Relaxed structures: InN

Biaxial strain was applied to InN in the (001) plane. Positive strain is tensile. The atoms and the rest of the lattice relaxed, so that the only stress is the imposed one.

InN (Fm-3m), -0.75% biaxial strain in the (001) plane, relaxed in PBE (VASP):
{"group": "I4/mmm", "cell": {"a": 3.304, "c": 4.741}, "sites": [["In", "2a", 0, 0, 0], ["N", "2b", 0, 0, 0.5]]}

InN (Fm-3m), +0.75% biaxial strain in the (001) plane, relaxed in PBE (VASP):
{"group": "I4/mmm", "cell": {"a": 3.354, "c": 4.677}, "sites": [["In", "2a", 0, 0, 0], ["N", "2b", 0, 0, 0.5]]}

InN (Fm-3m), +1.5% biaxial strain in the (001) plane, relaxed in PBE (VASP):
{"group": "I4/mmm", "cell": {"a": 3.379, "c": 4.647}, "sites": [["In", "2a", 0, 0, 0], ["N", "2b", 0, 0, 0.5]]}

InN (Fm-3m), +1.5% biaxial strain in the (001) plane, other dimensions held, relaxed in PBE (VASP):
{"group": "I4/mmm", "cell": {"a": 3.379, "c": 4.708}, "sites": [["In", "2a", 0, 0, 0], ["N", "2b", 0, 0, 0.5]]}
